Relaxed structures from a DFT study of interstitial Li in BN (P63/mmc)

They can include metastable forms and reference structures, such as a clean host or a free molecule. Learned potentials proposed many of the starting structures, and made any amorphous part.

A periodic cell (B48LiN48, net moment 1 μB), relaxed in HSE06:
97
Lattice="3.7508 -6.4965 6.5286 -7.5016 0 6.5286 -5.001 -8.662 0" pbc="T T T"
B -4.998 -7.193 1.563
N -6.264 -7.961 1.718
N -3.732 -7.964 1.729
B -2.494 -7.229 1.708
N -2.5 -5.782 1.682
N -4.999 -5.741 1.748
B -1.256 -5.059 1.656
B -3.758 -5.048 1.727
N -3.753 -3.603 1.704
N -1.252 -3.613 1.675
B -2.506 -2.891 1.712
B -0.002 -2.892 1.675
N 0.001 -1.447 1.714
B -3.727 -9.389 1.793
N -2.514 -1.451 1.75
B -1.272 -0.723 1.797
N 1.245 -5.05 4.794
B -3.753 -12.267 4.856
N -2.5 -11.551 4.871
N -5.001 -11.549 4.911
B -7.5 -10.106 4.92
B -5.002 -10.105 4.932
B -2.502 -10.105 4.915
N -8.754 -9.383 4.893
N -6.252 -9.384 4.932
N -3.751 -9.385 4.932
N -1.251 -9.383 4.921
B -8.749 -7.939 4.861
B -6.251 -7.939 4.915
B -3.753 -7.94 4.924
B -1.254 -7.94 4.918
N -7.503 -7.217 4.902
N -5.002 -7.218 4.93
N -2.501 -7.218 4.93
N 0 -7.218 4.889
B -7.502 -5.775 4.894
B -5.001 -5.776 4.915
B -2.502 -5.775 4.928
B -0.005 -5.774 4.866
N -6.253 -5.052 4.906
N -3.751 -5.052 4.932
N -1.25 -5.052 4.914
B -6.249 -3.614 4.871
B -3.75 -3.61 4.92
B -1.251 -3.609 4.917
N -5.002 -2.885 4.897
N -2.501 -2.886 4.929
B -4.995 -1.447 4.872
Li -1.272 -15.1 6.55
N -6.247 -12.277 8.145
N -6.248 -7.947 8.147
N -3.753 -7.942 8.142
B -5.002 -7.222 8.128
B -2.503 -7.221 8.141
N -5.004 -5.778 8.129
N -2.503 -5.778 8.131
B -6.256 -5.056 8.145
B -3.752 -5.057 8.128
N -3.747 -3.616 8.146
B -3.753 -13.724 8.22
N -3.747 -12.278 8.189
B -7.496 -11.557 8.15
B -4.993 -11.558 8.159
B -2.491 -11.544 8.236
N -7.494 -10.114 8.167
N -4.998 -10.112 8.152
N -2.503 -10.099 8.201
B -8.741 -9.392 8.217
B -6.246 -9.392 8.151
B -3.749 -9.386 8.161
B -1.252 -9.383 8.206
N -8.742 -7.95 8.211
N -1.256 -7.94 8.179
B -7.498 -7.224 8.165
B -0.008 -7.222 8.219
N -7.503 -5.781 8.153
N -0.006 -5.78 8.194
B -1.251 -5.058 8.152
N -6.251 -3.613 8.172
B -4.997 -2.897 8.195
N -9.986 -10.121 8.266
B -7.49 -14.425 11.244
N -8.754 -13.719 11.226
B -5.017 -5.763 11.238
N -6.249 -13.712 11.323
B -8.754 -12.266 11.349
B -3.751 -7.958 11.293
N -4.997 -7.214 11.343
N -2.507 -7.213 11.348
B -6.252 -12.267 11.372
N -7.504 -11.549 11.388
N -5.003 -11.548 11.407
B -7.506 -10.105 11.425
B -5.005 -10.109 11.39
N -6.252 -9.382 11.413
N -3.752 -9.387 11.352
B -6.26 -7.943 11.395

A periodic cell (B48LiN48, charge -1, net moment 2 μB), relaxed in HSE06:
97
Lattice="3.7508 -6.4965 6.5286 -7.5016 0 6.5286 -5.001 -8.662 0" pbc="T T T"
B -2.498 -7.216 1.648
N -2.502 -5.777 1.639
B -1.253 -5.052 1.623
N -3.754 -3.606 1.649
N -1.25 -3.611 1.644
N -6.248 -7.944 1.677
N -3.752 -7.947 1.682
B -5.009 -7.194 1.724
N -5.002 -5.759 1.685
B -3.756 -5.044 1.657
B -2.508 -2.887 1.663
B 0 -2.89 1.653
N -2.512 -1.45 1.701
N 0.004 -1.443 1.696
B -1.273 -0.725 1.749
B -3.734 -9.39 1.756
N 1.238 -5.043 4.82
B -3.757 -12.265 4.872
N -5.006 -11.547 4.903
N -2.505 -11.544 4.893
B -7.504 -10.104 4.895
B -5.003 -10.106 4.913
B -2.503 -10.104 4.916
N -8.753 -9.381 4.877
N -6.253 -9.384 4.908
N -3.753 -9.383 4.919
N -1.253 -9.379 4.921
B -8.746 -7.935 4.858
B -6.252 -7.94 4.902
B -3.752 -7.941 4.916
B -1.254 -7.939 4.913
N -7.497 -7.218 4.887
N -5.001 -7.219 4.909
N -2.503 -7.216 4.917
N -0.004 -7.213 4.89
B -7.5 -5.776 4.882
B -5.003 -5.775 4.9
B -2.505 -5.774 4.909
B -0.009 -5.772 4.867
N -6.25 -5.056 4.889
N -3.754 -5.05 4.907
N -1.256 -5.051 4.9
B -6.254 -3.616 4.865
B -3.755 -3.608 4.894
B -1.254 -3.608 4.9
N -5.004 -2.884 4.877
N -2.505 -2.885 4.904
B -4.998 -1.444 4.867
Li 3.744 -6.498 6.527
N -4.999 -10.106 8.148
B -6.248 -9.382 8.145
N -6.25 -7.94 8.137
N -3.751 -7.938 8.146
B -7.499 -7.217 8.14
B -5.001 -7.216 8.139
N -7.5 -5.777 8.132
N -4.999 -5.773 8.136
N -2.499 -5.773 8.147
B -6.25 -5.052 8.137
B -3.749 -5.051 8.141
B -3.755 -13.712 8.187
N -6.248 -12.271 8.151
N -3.749 -12.272 8.177
B -7.498 -11.548 8.153
B -4.998 -11.548 8.16
B -2.499 -11.54 8.189
N -9.991 -10.113 8.232
N -7.497 -10.106 8.153
N -2.503 -10.101 8.165
B -8.744 -9.384 8.186
B -3.75 -9.381 8.154
B -1.253 -9.381 8.172
N -8.749 -7.943 8.163
N -1.256 -7.939 8.168
B -2.501 -7.217 8.153
B -0.006 -7.222 8.196
N 0.001 -5.776 8.177
B -1.248 -5.052 8.159
N -6.248 -3.612 8.159
N -3.747 -3.609 8.151
B -4.995 -2.891 8.181
B -7.48 -14.432 11.305
B -3.744 -7.963 11.329
B -5.019 -5.766 11.296
N -8.756 -13.713 11.357
N -6.241 -13.707 11.353
B -8.752 -12.267 11.4
B -6.245 -12.269 11.391
N -4.999 -11.551 11.405
N -7.503 -11.546 11.41
B -7.5 -10.105 11.43
B -4.997 -10.113 11.396
N -6.251 -9.379 11.415
N -3.752 -9.398 11.368
B -6.255 -7.941 11.405
N -5.001 -7.209 11.371
N -2.505 -7.213 11.377

A periodic cell (B48LiN48, charge +1), relaxed in DD-RSH-CAM:
97
Lattice="3.7508 -6.4965 6.5286 -7.5016 0 6.5286 -5.001 -8.662 0" pbc="T T T"
Li -5.002 -8.661 0.009
N -6.245 -7.949 1.684
N -3.756 -7.947 1.687
B -2.489 -7.216 1.67
N -5 -5.772 1.719
N -2.5 -5.779 1.666
B -3.746 -5.051 1.687
B -1.247 -5.058 1.654
N -3.75 -3.612 1.671
N -1.25 -3.612 1.664
B -2.502 -2.895 1.685
B 0.001 -2.903 1.667
N -2.504 -1.449 1.716
N 0.001 -1.44 1.685
B -3.732 -9.398 1.759
B -5.001 -7.201 1.762
B -1.267 -0.737 1.76
N 1.245 -5.049 4.834
B -3.755 -12.265 4.876
N -5.002 -11.547 4.901
N -2.501 -11.549 4.893
B -7.501 -10.107 4.909
B -5.002 -10.104 4.917
B -2.501 -10.103 4.91
N -8.754 -9.383 4.892
N -6.253 -9.382 4.911
N -3.751 -9.383 4.914
N -1.251 -9.383 4.911
B -8.747 -7.94 4.872
B -6.252 -7.939 4.914
B -3.751 -7.939 4.923
B -1.254 -7.94 4.909
N -7.503 -7.217 4.895
N -5.002 -7.217 4.915
N -2.501 -7.218 4.918
N 0 -7.217 4.89
B -7.502 -5.773 4.888
B -5.001 -5.773 4.914
B -2.503 -5.774 4.916
B -0.008 -5.774 4.875
N -6.253 -5.051 4.897
N -3.752 -5.051 4.918
N -1.252 -5.052 4.903
B -6.249 -3.613 4.872
B -3.749 -3.61 4.91
B -1.252 -3.609 4.908
N -5.003 -2.885 4.892
N -2.501 -2.887 4.914
B -4.992 -1.449 4.882
B -5.001 -7.223 8.149
B -3.76 -13.711 8.193
N -6.252 -12.275 8.159
N -3.751 -12.274 8.183
B -7.502 -11.552 8.164
B -5.005 -11.551 8.164
B -2.504 -11.547 8.204
N -9.998 -10.111 8.239
N -7.5 -10.109 8.17
N -5.001 -10.109 8.155
N -2.5 -10.109 8.178
B -8.744 -9.388 8.199
B -6.25 -9.387 8.156
B -3.752 -9.388 8.16
B -1.25 -9.387 8.187
N -8.753 -7.944 8.184
N -6.252 -7.943 8.155
N -3.751 -7.944 8.157
N -1.252 -7.943 8.18
B -7.499 -7.221 8.164
B -2.502 -7.22 8.158
B -0.006 -7.221 8.203
N -7.501 -5.778 8.163
N -5.002 -5.778 8.159
N -2.5 -5.777 8.162
N 0.003 -5.778 8.182
B -6.251 -5.058 8.164
B -3.751 -5.057 8.155
B -1.25 -5.054 8.164
N -6.252 -3.612 8.181
N -3.751 -3.614 8.171
B -4.998 -2.896 8.197
B -7.485 -14.425 11.317
B -3.752 -7.96 11.316
B -5.021 -5.763 11.317
N -8.753 -13.722 11.391
N -6.249 -13.711 11.36
B -8.753 -12.259 11.406
B -6.251 -12.265 11.39
N -7.504 -11.549 11.411
N -5.003 -11.547 11.405
B -7.506 -10.103 11.421
B -5.006 -10.108 11.39
N -6.253 -9.382 11.41
N -3.752 -9.387 11.358
B -6.263 -7.944 11.405
N -4.996 -7.213 11.388
N -2.508 -7.213 11.391

A periodic cell (B48LiN48, net moment 1 μB), relaxed in DD-RSH-CAM:
97
Lattice="3.7508 -6.4965 6.5286 -7.5016 0 6.5286 -5.001 -8.662 0" pbc="T T T"
Li -5.003 -8.657 0.012
B -2.493 -7.22 1.648
N -2.501 -5.783 1.646
B -1.251 -5.058 1.632
N -1.248 -3.615 1.643
B 0 -2.898 1.64
B -3.732 -9.398 1.736
N -3.754 -7.953 1.667
N -6.246 -7.946 1.681
B -5.007 -7.194 1.736
N -5.002 -5.764 1.703
B -3.755 -5.047 1.673
N -3.754 -3.61 1.665
B -2.507 -2.891 1.67
N -2.509 -1.453 1.707
N 0.001 -1.442 1.662
B -1.275 -0.726 1.748
B -3.755 -12.262 4.893
N -5.004 -11.546 4.914
N -2.502 -11.546 4.912
B -7.504 -10.105 4.908
B -5.004 -10.103 4.928
B -2.501 -10.101 4.926
N -8.754 -9.383 4.889
N -6.253 -9.385 4.922
N -3.752 -9.381 4.926
N -1.252 -9.38 4.926
B -8.747 -7.938 4.87
B -6.252 -7.94 4.912
B -3.753 -7.937 4.929
B -1.254 -7.937 4.922
N -7.5 -7.22 4.892
N -5.001 -7.22 4.921
N -2.503 -7.215 4.924
N -0.002 -7.214 4.905
B -7.502 -5.777 4.886
B -5.004 -5.775 4.907
B -2.505 -5.771 4.919
B -0.008 -5.771 4.888
N -6.252 -5.057 4.893
N -3.753 -5.052 4.914
N -1.254 -5.049 4.91
N 1.243 -5.046 4.85
B -6.253 -3.618 4.87
B -3.754 -3.609 4.903
B -1.254 -3.606 4.912
N -5.004 -2.886 4.888
N -2.503 -2.886 4.914
B -4.995 -1.449 4.88
N -6.25 -7.947 8.149
B -5.001 -7.223 8.144
N -7.501 -5.78 8.148
N -4.999 -5.779 8.148
B -6.251 -5.061 8.148
B -3.748 -5.057 8.146
B -3.757 -13.714 8.195
N -6.248 -12.274 8.159
N -3.748 -12.276 8.187
B -7.498 -11.556 8.161
B -4.998 -11.552 8.17
B -2.5 -11.542 8.204
N -9.995 -10.115 8.224
N -7.5 -10.112 8.164
N -4.999 -10.109 8.159
N -2.501 -10.103 8.18
B -8.745 -9.389 8.187
B -6.248 -9.391 8.155
B -3.748 -9.385 8.166
B -1.251 -9.383 8.188
N -8.75 -7.946 8.17
N -3.752 -7.941 8.152
N -1.251 -7.94 8.181
B -7.498 -7.223 8.152
B -2.5 -7.222 8.16
B -0.004 -7.222 8.204
N -2.501 -5.778 8.151
N -0.001 -5.777 8.185
B -1.251 -5.055 8.165
N -6.252 -3.616 8.162
N -3.75 -3.614 8.16
B -5 -2.898 8.181
B -7.48 -14.433 11.328
B -3.745 -7.966 11.339
B -5.021 -5.764 11.34
N -8.755 -13.717 11.415
N -6.245 -13.71 11.367
B -8.752 -12.261 11.436
B -6.246 -12.27 11.405
N -5 -11.55 11.409
N -7.503 -11.546 11.432
B -7.503 -10.102 11.443
B -4.998 -10.113 11.403
N -6.252 -9.379 11.429
N -3.751 -9.395 11.371
B -6.26 -7.942 11.428
N -4.998 -7.209 11.41
N -2.506 -7.214 11.395

A periodic cell (B48LiN48, net moment 1 μB), relaxed in DD-RSH-CAM:
97
Lattice="3.7508 -6.4965 6.5286 -7.5016 0 6.5286 -5.001 -8.662 0" pbc="T T T"
B -4.998 -7.193 1.546
N -6.265 -7.962 1.721
N -3.731 -7.964 1.731
B -2.494 -7.23 1.71
N -2.5 -5.782 1.684
B -1.256 -5.059 1.66
B -3.759 -5.05 1.726
N -3.753 -3.604 1.704
N -1.252 -3.613 1.677
B -2.506 -2.892 1.712
B -0.002 -2.892 1.677
N -2.514 -1.452 1.747
N 0.001 -1.446 1.712
B -3.726 -9.389 1.791
N -5 -5.742 1.751
B -1.273 -0.723 1.794
N 1.245 -5.05 4.796
B -3.753 -12.267 4.856
N -2.5 -11.551 4.868
N -5.001 -11.549 4.908
B -7.5 -10.106 4.916
B -5.001 -10.105 4.928
B -2.502 -10.105 4.91
N -8.754 -9.383 4.891
N -6.252 -9.384 4.928
N -3.751 -9.385 4.929
N -1.251 -9.383 4.916
B -8.749 -7.939 4.86
B -6.251 -7.939 4.914
B -3.753 -7.939 4.922
B -1.254 -7.94 4.915
N -7.503 -7.217 4.901
N -5.002 -7.218 4.93
N -2.501 -7.218 4.929
N 0 -7.218 4.887
B -7.502 -5.775 4.892
B -5.001 -5.776 4.913
B -2.502 -5.775 4.927
B -0.006 -5.774 4.865
N -6.253 -5.052 4.906
N -3.751 -5.052 4.931
N -1.25 -5.053 4.912
B -6.249 -3.614 4.871
B -3.75 -3.611 4.918
B -1.251 -3.609 4.916
N -5.002 -2.885 4.895
N -2.501 -2.887 4.926
B -4.995 -1.447 4.871
Li -1.272 -15.1 6.55
N -6.248 -12.277 8.148
N -6.247 -7.947 8.15
N -3.753 -7.942 8.146
B -5.001 -7.221 8.132
B -2.502 -7.221 8.145
N -5.004 -5.778 8.134
N -2.503 -5.778 8.136
B -6.256 -5.056 8.15
B -3.752 -5.057 8.134
N -3.747 -3.616 8.149
B -3.753 -13.725 8.222
N -3.748 -12.278 8.191
B -7.496 -11.556 8.152
B -4.993 -11.557 8.161
B -2.49 -11.546 8.236
N -7.494 -10.114 8.168
N -4.998 -10.111 8.154
N -2.503 -10.1 8.202
B -8.741 -9.391 8.215
B -6.246 -9.391 8.152
B -3.749 -9.387 8.163
B -1.252 -9.384 8.207
N -8.741 -7.949 8.211
N -1.256 -7.941 8.181
B -7.497 -7.224 8.167
B -0.008 -7.222 8.219
N -7.503 -5.78 8.157
N -0.006 -5.78 8.196
B -1.251 -5.058 8.156
N -6.252 -3.613 8.175
B -4.996 -2.897 8.196
N -9.986 -10.12 8.262
B -7.49 -14.424 11.25
N -8.754 -13.72 11.226
B -5.016 -5.762 11.243
N -6.249 -13.712 11.324
B -8.754 -12.267 11.348
B -3.751 -7.958 11.295
N -4.996 -7.213 11.345
B -6.253 -12.267 11.37
N -7.504 -11.549 11.384
N -5.003 -11.548 11.405
B -7.506 -10.105 11.42
B -5.005 -10.109 11.388
N -6.252 -9.382 11.41
N -3.752 -9.387 11.354
B -6.26 -7.943 11.393
N -2.507 -7.213 11.351

A periodic cell (B48LiN48, charge -1, net moment 2 μB), relaxed in DD-RSH-CAM:
97
Lattice="3.7508 -6.4965 6.5286 -7.5016 0 6.5286 -5.001 -8.662 0" pbc="T T T"
N -2.502 -5.777 1.643
B -1.253 -5.052 1.628
N -3.754 -3.606 1.649
N -1.25 -3.611 1.647
N -6.247 -7.944 1.669
N -3.751 -7.948 1.681
B -5.01 -7.194 1.714
B -2.498 -7.217 1.651
N -5.001 -5.758 1.681
B -3.757 -5.044 1.659
B -2.509 -2.886 1.662
B 0 -2.889 1.655
N -2.513 -1.45 1.694
N 0.005 -1.443 1.694
B -1.274 -0.724 1.74
B -3.734 -9.391 1.752
N 1.238 -5.043 4.823
B -3.757 -12.265 4.87
N -5.006 -11.547 4.9
N -2.505 -11.544 4.889
B -7.504 -10.104 4.892
B -5.003 -10.105 4.908
B -2.502 -10.103 4.91
N -8.754 -9.381 4.877
N -6.253 -9.384 4.904
N -3.753 -9.382 4.913
N -1.253 -9.379 4.915
B -8.747 -7.935 4.86
B -6.251 -7.94 4.898
B -3.751 -7.94 4.911
B -1.254 -7.939 4.909
N -7.497 -7.218 4.886
N -5.001 -7.219 4.907
N -2.503 -7.215 4.914
N -0.004 -7.213 4.887
B -7.501 -5.776 4.882
B -5.003 -5.775 4.899
B -2.504 -5.773 4.907
B -0.009 -5.772 4.868
N -6.25 -5.056 4.89
N -3.754 -5.051 4.906
N -1.256 -5.05 4.899
B -6.255 -3.617 4.867
B -3.755 -3.608 4.893
B -1.254 -3.608 4.898
N -5.005 -2.885 4.878
N -2.505 -2.886 4.901
B -4.999 -1.444 4.87
Li 3.744 -6.498 6.527
N -4.999 -10.106 8.149
B -6.248 -9.382 8.147
N -6.25 -7.94 8.14
N -3.751 -7.937 8.148
B -7.499 -7.218 8.145
B -5.001 -7.216 8.143
N -7.5 -5.777 8.139
N -4.999 -5.774 8.141
B -6.25 -5.053 8.143
B -3.75 -5.051 8.146
B -3.754 -13.712 8.185
N -6.248 -12.271 8.153
N -3.748 -12.271 8.176
B -7.499 -11.548 8.155
B -4.998 -11.548 8.162
B -2.498 -11.54 8.188
N -9.991 -10.113 8.229
N -7.497 -10.106 8.154
N -2.503 -10.1 8.165
B -8.744 -9.384 8.185
B -3.75 -9.381 8.156
B -1.252 -9.38 8.172
N -8.749 -7.943 8.166
N -1.256 -7.939 8.168
B -2.501 -7.216 8.156
B -0.006 -7.222 8.194
N -2.499 -5.772 8.151
N 0.001 -5.776 8.177
B -1.248 -5.052 8.162
N -6.247 -3.612 8.164
N -3.747 -3.609 8.153
B -4.996 -2.892 8.183
B -7.479 -14.433 11.314
B -3.744 -7.963 11.34
B -5.019 -5.765 11.3
N -8.757 -13.713 11.36
N -6.24 -13.707 11.36
B -8.752 -12.267 11.398
B -6.244 -12.271 11.392
N -4.998 -11.551 11.404
N -7.503 -11.546 11.406
B -7.499 -10.105 11.425
B -4.996 -10.113 11.394
N -6.251 -9.379 11.41
N -3.752 -9.399 11.372
B -6.255 -7.939 11.402
N -5.002 -7.208 11.372
N -2.506 -7.212 11.384
